Relaxed structures: W2SSe3

Sheets with different numbers of (100) layers were taken from layered W2SSe3, stacked as in the bulk. Indices refer to the conventional cell of the ordered crystal (C2/m). On the hexagonal axes of the simpler crystal in which S and Se aren't told apart, (100) is of the type {0001}. Each sheet stands free in vacuum, and its atoms and in-plane lattice relaxed.

A sheet of W2SSe3 (C2/m), 1 layer, relaxed in PBE+D3(BJ) (VASP):
6
Lattice="3.2541 0 0 0 5.6314 0 0 0 16.4185" pbc="T T F"
Se 1.627 4.635 6.497
S 0 1.816 6.673
W 1.627 0.896 8.201
W 0 3.678 8.199
Se 0 1.815 9.922
Se 1.627 4.635 9.888

A sheet of W2SSe3 (C2/m), 2 layers, relaxed in PBE+D3(BJ) (VASP):
12
Lattice="3.251 0 0 0 5.6258 0 0 0 22.8374" pbc="T T F"
Se 1.625 4.632 6.488
S 0 1.815 6.663
W 1.625 0.896 8.192
W 0 3.675 8.189
Se 0 1.815 9.911
Se 1.625 4.631 9.88
Se 1.625 0.88 12.926
Se 0 3.69 12.958
W 0 1.799 14.645
W 1.625 4.645 14.648
S 1.625 0.88 16.174
Se 0 3.689 16.35
